Computed properties of In2GaAsN4 (Cmmm)

This crystal was modelled from In2GaAlN4 (Cmmm; itself made from AlN by substitution) by replacing Al by As.

We optimised the atoms and lattice with plane-wave HSE06 in VASP, keeping the symmetry. For comparison we relaxed it with r2SCAN (VASP) and the machine-learned potential SevenNet-l3i5.

Computing times, on virtual CPUs of a shared Intel Xeon server
Method | k-points | One run
HSE06 (VASP) | 3×3×5 | 6.8 min on 8 CPUs
r2SCAN (VASP) | 5×5×8 | 4 min on 1 CPU
mBJ (VASP) | 5×5×8 | 5 min on 1 CPU
HSE06+BSE (VASP) | 7×7×11 | 32 min on 16 CPUs
SevenNet-l3i5 | n/a | under 1 s on 1 CPU
One run is the wall time to compute the 8-atom cell from scratch, at fixed geometry with those k-points, plus any analysis of its bands, orbitals and charges, which differs between methods. Semilocal runs correct the energies, forces and stresses of HSE06 (VASP) for a coarse k-mesh, and a single run's time leaves them out. The time of a method with +BSE in its name includes its semilocal bands and screening, but not the run whose gap it borrows.

A machine-learned potential finds that this structure, once disturbed, distorts and gains at least 294 meV per atom. Optical values are for the mean permittivity over polarisations, from direct transitions, broadened by 0.1 eV or more, and lack excitons, local fields and phonons. They have a k-mesh of their own (12×12×20), which can leave them a few per cent off. For HSE06 they come from its own bands, often on a coarser mesh. The onset of absorption is not the band gap. In tests on known crystals, it was typically 23% too low in PBEsol and 8% too low in r2SCAN, but 9% too high with the hybrid HSE06. In tests on transparent crystals, the index at 589 nm was typically 11% too high in PBEsol and 6% too high in r2SCAN, and 3 or 4% off with the hybrid HSE06. The HSE06 k-mesh is coarse, which can put its gap about 0.05 eV off.

Orthorhombic, Cmmm (No. 65), with a = 6.413 Å, b = 9.043 Å, c = 3.212 Å
N 4g (0.260, 0, 0), 4j (0, 0.260, 1/2)
As 2d (0, 0, 1/2)
Ga 2c (0, 1/2, 1/2)
In 4e (1/4, 1/4, 0)

At 0 K, PBEsol in the program VASP finds it unstable, with imaginary vibration at the zone centre (down to 289i cm⁻¹). In HSE06 it is unstable against its elements.

Band gap (eV): HSE06 gives 0.70, r2SCAN gives 0.25
Formation energy (eV/atom): HSE06 gives 0.462, r2SCAN gives 0.310, SevenNet-l3i5 gives 0.450
Volume per atom (Å³): HSE06 gives 11.64, r2SCAN gives 11.81, SevenNet-l3i5 gives 12.26
Onset of strong absorption (10 per μm), in eV: HSE06 gives 2.11, r2SCAN gives 1.68
Reflectance at 589 nm (%): HSE06 gives 39.4, r2SCAN gives 44.9
Refractive index at 589 nm: HSE06 gives 4.32, r2SCAN gives 4.34

In HSE06 the gap is indirect. Local-orbital LDA in the program PySCF disagrees on the band gap, giving 0.00 eV. rVV10 in the program Quantum ESPRESSO disagrees on the band gap, giving 0.00 eV.